Relaxed structures: ZrTi2VSi8

One point defect at a time was put into ZrTi2VSi8: Si vacancy (next to 8 Si, 2 Ti, 1 V and 1 Zr); Si vacancy (next to 4 Si, 2 Ti and 2 V). The perfect cell has 36 atoms. Its lattice was held, and the atoms relaxed.

ZrTi2VSi8 (Amm2), relaxed in PBEsol:
{"group": "Amm2", "cell": {"a": 7.125, "b": 3.535, "c": 13.562}, "sites": [["Si", "2a", 0, 0, 0.4307], ["Si", "2a", 0, 0, 0.7488], ["Si", "2b", 0.5, 0, 0.4398], ["Si", "2b", 0.5, 0, 0.7567], ["Si", "4c", 0.2339, 0, 0.5562], ["Si", "4c", 0.2451, 0, 0.2524], ["Ti", "4c", 0.2465, 0, 0.8973], ["V", "2a", 0, 0, 0.1099], ["Zr", "2b", 0.5, 0, 0.1023]]}

A neutral Si vacancy (next to 8 Si, 2 Ti, 1 V and 1 Zr) in ZrTi2VSi8 (Amm2), 36-atom cell, relaxed in r2SCAN:
35
Lattice="-7.1372 3.5464 0 0 -5.3196 -6.8779 0 -5.3196 6.8779" pbc="T T T"
Si -3.573 -3.567 -6.125
Ti -1.76 -5.321 -5.471
Ti -5.374 -1.835 -5.51
Si -3.601 -1.729 -3.56
Si -1.734 -7.076 -3.477
Si -3.572 -5.325 -3.531
Si -5.41 -3.512 -3.485
Si -1.781 -3.513 -3.46
Si -7.055 -1.674 -3.394
V -0.011 -7.08 -1.511
Zr -3.573 -7.097 -1.413
Zr -3.6 -3.556 -1.415
V -0.102 -3.545 -1.417
Zr -3.532 0.016 -1.436
Si -1.699 -1.762 -0.764
Si -5.482 -1.708 -0.846
Si -5.482 1.719 -0.837
Si -1.597 -8.87 -0.673
Si -5.526 -5.327 -0.655
Si -1.717 -5.329 -0.73
Si -3.584 -1.748 0.759
Si -3.591 -5.324 0.884
Si -7.131 -1.76 0.869
Si 0 -1.784 0.874
Si -7.092 -5.322 1.217
Ti -1.751 -7.101 1.393
Ti -5.368 -3.488 1.368
Ti -1.753 -3.538 1.393
Ti -5.38 0.004 1.405
Si -3.562 -3.574 3.317
Si -1.702 -5.37 3.379
Si -5.388 -1.808 3.391
Si -7.018 -3.658 3.478
Si -0.001 -3.547 3.462
V -0.01 -5.334 5.356

A neutral Si vacancy (next to 8 Si, 2 Ti, 1 V and 1 Zr) in ZrTi2VSi8 (Amm2), 36-atom cell, relaxed in PBEsol:
35
Lattice="-7.1251 3.5349 0 0 -5.3023 -6.7812 0 -5.3023 6.7812" pbc="T T T"
Si -3.568 -3.553 -6.004
Ti -1.753 -5.301 -5.406
Ti -5.372 -1.824 -5.448
Si -3.567 -5.306 -3.482
Si -3.621 -1.701 -3.508
Si -1.727 -7.047 -3.424
Si -5.403 -3.506 -3.432
Si -1.785 -3.496 -3.408
Si -7.024 -1.646 -3.349
V -0.009 -7.054 -1.473
Zr -3.568 -7.077 -1.385
Zr -3.593 -3.541 -1.386
V -0.095 -3.534 -1.385
Zr -3.53 0.015 -1.401
Si -1.697 -1.757 -0.777
Si -5.468 -1.705 -0.85
Si -5.469 1.715 -0.841
Si -1.608 -8.839 -0.698
Si -5.503 -5.309 -0.684
Si -1.715 -5.312 -0.747
Si -3.574 -1.743 0.782
Si -3.585 -5.308 0.898
Si -7.122 -1.757 0.88
Si -0.003 -1.778 0.886
Si -7.081 -5.303 1.177
Ti -5.363 -3.481 1.333
Ti -1.747 -7.079 1.362
Ti -1.752 -3.528 1.367
Ti -5.377 0.003 1.377
Si -1.69 -5.364 3.341
Si -3.572 -3.582 3.272
Si -5.38 -1.797 3.346
Si -6.981 -3.671 3.429
Si -0.005 -3.537 3.417
V -0.006 -5.319 5.3

A neutral Si vacancy (next to 4 Si, 2 Ti and 2 V) in ZrTi2VSi8 (Amm2), 36-atom cell, relaxed in r2SCAN:
35
Lattice="-7.1372 3.5464 0 0 -5.3196 -6.8779 0 -5.3196 6.8779" pbc="T T T"
Si -3.533 -3.54 -6.121
Ti -1.758 -5.316 -5.479
Ti -5.38 -1.771 -5.482
Si -3.537 -5.359 -3.533
Si -5.474 -3.649 -3.466
Si -1.748 -3.545 -3.492
Si -3.569 -1.773 -3.544
Si -7.131 -1.789 -3.411
V -0.002 -7.018 -1.47
V 0 -3.546 -1.533
Zr -3.569 -7.093 -1.425
Zr -3.574 -3.539 -1.431
Zr -3.563 -0.008 -1.431
Si -1.628 -8.868 -0.885
Si -5.509 -5.317 -0.885
Si -1.636 -5.303 -0.686
Si -5.509 -1.757 -0.687
Si -1.628 -1.789 -0.687
Si -5.501 1.757 -0.686
Si 0 -8.866 0.845
Si -3.604 -5.326 0.757
Si -3.569 -1.773 0.786
Si -0.001 -5.259 1.121
Si -7.136 1.712 1.121
Ti -1.757 -7.095 1.396
Ti -5.379 -3.55 1.399
Ti -1.828 -3.551 1.361
Ti -5.309 0.005 1.361
Si -3.6 -3.507 3.345
Si -5.389 -5.321 3.386
Si -1.663 -5.217 3.412
Si -1.63 -1.892 3.42
Si -5.507 -1.655 3.42
Si -0.006 -7.077 3.466
V -7.135 -1.848 5.408

A neutral Si vacancy (next to 4 Si, 2 Ti and 2 V) in ZrTi2VSi8 (Amm2), 36-atom cell, relaxed in PBEsol:
35
Lattice="-7.1251 3.5349 0 0 -5.3023 -6.7812 0 -5.3023 6.7812" pbc="T T T"
Si -3.526 -3.527 -5.998
Ti -1.746 -5.304 -5.411
Ti -5.377 -1.77 -5.413
Si -3.519 -5.349 -3.487
Si -3.563 -1.767 -3.494
Si -5.481 -3.666 -3.41
Si -1.744 -3.533 -3.438
Si -7.119 -1.784 -3.363
V 0 -3.535 -1.487
Zr -3.563 -7.07 -1.393
V -0.001 -7.002 -1.424
Zr -3.572 -3.53 -1.402
Zr -3.553 -0.005 -1.402
Si -1.63 -8.837 -0.89
Si -5.495 -5.302 -0.89
Si -1.649 -5.287 -0.71
Si -5.484 -1.751 -0.712
Si -1.641 -1.784 -0.712
Si -5.477 1.752 -0.71
Si -3.599 -5.31 0.783
Si -3.563 -1.767 0.809
Si 0 -8.837 0.853
Si -0.001 -5.238 1.086
Si -7.124 1.703 1.086
Ti -1.821 -3.54 1.329
Ti -5.304 0.005 1.329
Ti -1.748 -7.067 1.369
Ti -5.379 -3.534 1.37
Si -5.381 -5.304 3.343
Si -3.606 -3.488 3.295
Si -0.006 -7.053 3.418
Si -1.644 -5.171 3.371
Si -1.606 -1.917 3.38
Si -5.52 -1.618 3.38
V 0.001 -5.371 5.357
